Computed properties of KCuO (P63/mmc)

The starting structure is that of KCuSe (P6_3/mmc), with Se replaced by O.

How was it computed?
PBEsol: plane-wave DFT (Quantum ESPRESSO), gave the structure
SevenNet-0: machine-learned potential, relaxed for itself

Computing times, on virtual CPUs of a shared server
Method | k-points | One run
PBEsol (Quantum ESPRESSO) | 9×9×3 | 5.1 min on 1 CPU
LAK (VASP) | 9×9×3 | not given
SevenNet-0 | n/a | under 1 s on 1 CPU
One run is the wall time to compute the 6-atom cell from scratch, at fixed geometry with those k-points, plus any analysis of its bands, orbitals and charges, which differs between methods.

A machine-learned potential finds that this structure, once disturbed, distorts and gains at least 284 meV per atom.

Where are the atoms?
The crystal is hexagonal (P63/mmc). Its primitive cell in extended XYZ format, in Å:
6
Lattice="3.4784 0 0 -1.7392 3.0124 0 0 0 8.7555" pbc="T T T"
O 0 2.008 2.189
O 1.739 1.004 6.567
K 0 0 0
K 0 0 4.378
Cu 0 2.008 6.567
Cu 1.739 1.004 2.189

What is known of its stability?
At 0 K, SevenNet-0 finds it unstable, with imaginary vibration at the zone centre (down to 34i cm⁻¹).

What does the calculation predict?
Method | Formation energy (eV/atom) | Volume per atom (Å³)
PBEsol | −0.618 | 15.29
SevenNet-0 | −0.636 | 16.74

It has no band gap in PBEsol.